Relaxed structures: Ta

Superlattices of Ta and Ti were built with (001) interfaces. Each has n planes of Ta and then n of Ti, and n was varied. Each stands free: its atoms and lattice relaxed, so the two kinds of layer share one in-plane lattice. The two pure crystals are given unstrained, in the same structure.

Ta (Im-3m), relaxed in rSCAN (GPAW):
{"group": "Im-3m", "cell": {"a": 3.306}, "sites": [["Ta", "2a", 0, 0, 0]]}

Ta (Im-3m), relaxed in MS-B86bl (VASP):
{"group": "Im-3m", "cell": {"a": 3.286}, "sites": [["Ta", "2a", 0, 0, 0]]}

Ta (Im-3m), relaxed in N12-SX (VASP):
{"group": "Im-3m", "cell": {"a": 3.34}, "sites": [["Ta", "2a", 0, 0, 0]]}

TaTi (Pm-3m), 1 + 1 superlattice, unstable to distortion according to a learned potential, relaxed in r2SCAN (VASP):
{"group": "Pm-3m", "cell": {"a": 3.266}, "sites": [["Ta", "1b", 0.5, 0.5, 0.5], ["Ti", "1a", 0, 0, 0]]}

TaTi (Pm-3m), 1 + 1 superlattice, unstable to distortion according to a learned potential, relaxed in PBEsol (Quantum ESPRESSO):
{"group": "Pm-3m", "cell": {"a": 3.231}, "sites": [["Ta", "1b", 0.5, 0.5, 0.5], ["Ti", "1a", 0, 0, 0]]}

TaTi (Pm-3m), 1 + 1 superlattice, unstable to distortion according to a learned potential, relaxed in LDA (GPAW):
{"group": "Pm-3m", "cell": {"a": 3.195}, "sites": [["Ta", "1b", 0.5, 0.5, 0.5], ["Ti", "1a", 0, 0, 0]]}

TaTi (Pm-3m), 1 + 1 superlattice, unstable to distortion according to a learned potential, relaxed in rSCAN (GPAW):
{"group": "Pm-3m", "cell": {"a": 3.262}, "sites": [["Ta", "1b", 0.5, 0.5, 0.5], ["Ti", "1a", 0, 0, 0]]}

TaTi (Pm-3m), 1 + 1 superlattice, unstable to distortion according to a learned potential, relaxed in MS-B86bl (VASP):
{"group": "Pm-3m", "cell": {"a": 3.254}, "sites": [["Ta", "1b", 0.5, 0.5, 0.5], ["Ti", "1a", 0, 0, 0]]}

TaTi (Pm-3m), 1 + 1 superlattice, unstable to distortion according to a learned potential, relaxed in N12-SX (VASP):
{"group": "Pm-3m", "cell": {"a": 3.286}, "sites": [["Ta", "1b", 0.5, 0.5, 0.5], ["Ti", "1a", 0, 0, 0]]}

TaTi (P4/nmm), 2 + 2 superlattice, relaxed in r2SCAN (VASP):
{"group": "P4/nmm", "origin": 2, "cell": {"a": 3.3, "c": 6.501}, "sites": [["Ta", "2c", 0.25, 0.25, 0.8792], ["Ti", "2c", 0.25, 0.25, 0.3676]]}

TaTi (P4/nmm), 2 + 2 superlattice, relaxed in PBEsol (Quantum ESPRESSO):
{"group": "P4/nmm", "origin": 2, "cell": {"a": 3.267, "c": 6.429}, "sites": [["Ta", "2c", 0.25, 0.25, 0.8771], ["Ti", "2c", 0.25, 0.25, 0.3694]]}

TaTi (P4/nmm), 2 + 2 superlattice, relaxed in MS-B86bl (VASP):
{"group": "P4/nmm", "origin": 2, "cell": {"a": 3.273, "c": 6.552}, "sites": [["Ta", "2c", 0.25, 0.25, 0.8812], ["Ti", "2c", 0.25, 0.25, 0.3657]]}

TaTi (P4/nmm), 2 + 2 superlattice, relaxed in LDA (SIESTA):
{"group": "P4/nmm", "origin": 2, "cell": {"a": 3.219, "c": 6.407}, "sites": [["Ta", "2c", 0.25, 0.25, 0.8769], ["Ti", "2c", 0.25, 0.25, 0.3694]]}

TaTi (P4/mmm), 3 + 3 superlattice, unstable to distortion according to a learned potential, relaxed in r2SCAN (VASP):
{"group": "P4/mmm", "cell": {"a": 3.36, "c": 9.353}, "sites": [["Ta", "1a", 0, 0, 0], ["Ta", "2h", 0.5, 0.5, 0.1722], ["Ti", "1d", 0.5, 0.5, 0.5], ["Ti", "2g", 0, 0, 0.3422]]}

TaTi (P4/mmm), 3 + 3 superlattice, unstable to distortion according to a learned potential, relaxed in PBEsol (Quantum ESPRESSO):
{"group": "P4/mmm", "cell": {"a": 3.268, "c": 9.62}, "sites": [["Ta", "1a", 0, 0, 0], ["Ta", "2h", 0.5, 0.5, 0.1692], ["Ti", "1d", 0.5, 0.5, 0.5], ["Ti", "2g", 0, 0, 0.334]]}

TaTi (P4/mmm), 3 + 3 superlattice, unstable to distortion according to a learned potential, relaxed in MS-B86bl (VASP):
{"group": "P4/mmm", "cell": {"a": 3.277, "c": 9.795}, "sites": [["Ta", "1a", 0, 0, 0], ["Ta", "2h", 0.5, 0.5, 0.1652], ["Ti", "1d", 0.5, 0.5, 0.5], ["Ti", "2g", 0, 0, 0.3308]]}

TaTi (P4/mmm), 3 + 3 superlattice, unstable to distortion according to a learned potential, relaxed in LDA (SIESTA):
{"group": "P4/mmm", "cell": {"a": 3.222, "c": 9.568}, "sites": [["Ta", "1a", 0, 0, 0], ["Ta", "2h", 0.5, 0.5, 0.1696], ["Ti", "1d", 0.5, 0.5, 0.5], ["Ti", "2g", 0, 0, 0.3344]]}

TaTi (P4/nmm), 4 + 4 superlattice, unstable to distortion according to a learned potential, relaxed in r2SCAN (VASP):
{"group": "P4/nmm", "origin": 2, "cell": {"a": 3.338, "c": 12.652}, "sites": [["Ta", "2c", 0.25, 0.25, 0.0652], ["Ta", "2c", 0.25, 0.25, 0.8074], ["Ti", "2c", 0.25, 0.25, 0.3197], ["Ti", "2c", 0.25, 0.25, 0.5561]]}

TaTi (P4/nmm), 4 + 4 superlattice, unstable to distortion according to a learned potential, relaxed in PBEsol (Quantum ESPRESSO):
{"group": "P4/nmm", "origin": 2, "cell": {"a": 3.265, "c": 12.852}, "sites": [["Ta", "2c", 0.25, 0.25, 0.0647], ["Ta", "2c", 0.25, 0.25, 0.8083], ["Ti", "2c", 0.25, 0.25, 0.3155], ["Ti", "2c", 0.25, 0.25, 0.5595]]}

TaTi (P4/nmm), 4 + 4 superlattice, unstable to distortion according to a learned potential, relaxed in MS-B86bl (VASP):
{"group": "P4/nmm", "origin": 2, "cell": {"a": 3.271, "c": 13.124}, "sites": [["Ta", "2c", 0.25, 0.25, 0.0635], ["Ta", "2c", 0.25, 0.25, 0.8128], ["Ti", "2c", 0.25, 0.25, 0.309], ["Ti", "2c", 0.25, 0.25, 0.5624]]}

TaTi (P4/nmm), 4 + 4 superlattice, unstable to distortion according to a learned potential, relaxed in LDA (SIESTA):
{"group": "P4/nmm", "origin": 2, "cell": {"a": 3.258, "c": 12.448}, "sites": [["Ta", "2c", 0.25, 0.25, 0.0657], ["Ta", "2c", 0.25, 0.25, 0.8056], ["Ti", "2c", 0.25, 0.25, 0.3212], ["Ti", "2c", 0.25, 0.25, 0.5545]]}

Ti (Im-3m), unstable to distortion according to a learned potential, relaxed in rSCAN (GPAW):
{"group": "Im-3m", "cell": {"a": 3.249}, "sites": [["Ti", "2a", 0, 0, 0]]}

Ti (Im-3m), unstable to distortion according to a learned potential, relaxed in MS-B86bl (VASP):
{"group": "Im-3m", "cell": {"a": 3.257}, "sites": [["Ti", "2a", 0, 0, 0]]}

Ti (Im-3m), unstable to distortion according to a learned potential, relaxed in N12-SX (VASP):
{"group": "Im-3m", "cell": {"a": 3.263}, "sites": [["Ti", "2a", 0, 0, 0]]}

Ti (Im-3m), unstable to distortion according to a learned potential, relaxed in HSE06 (VASP):
{"group": "Im-3m", "cell": {"a": 3.243}, "sites": [["Ti", "2a", 0, 0, 0]]}
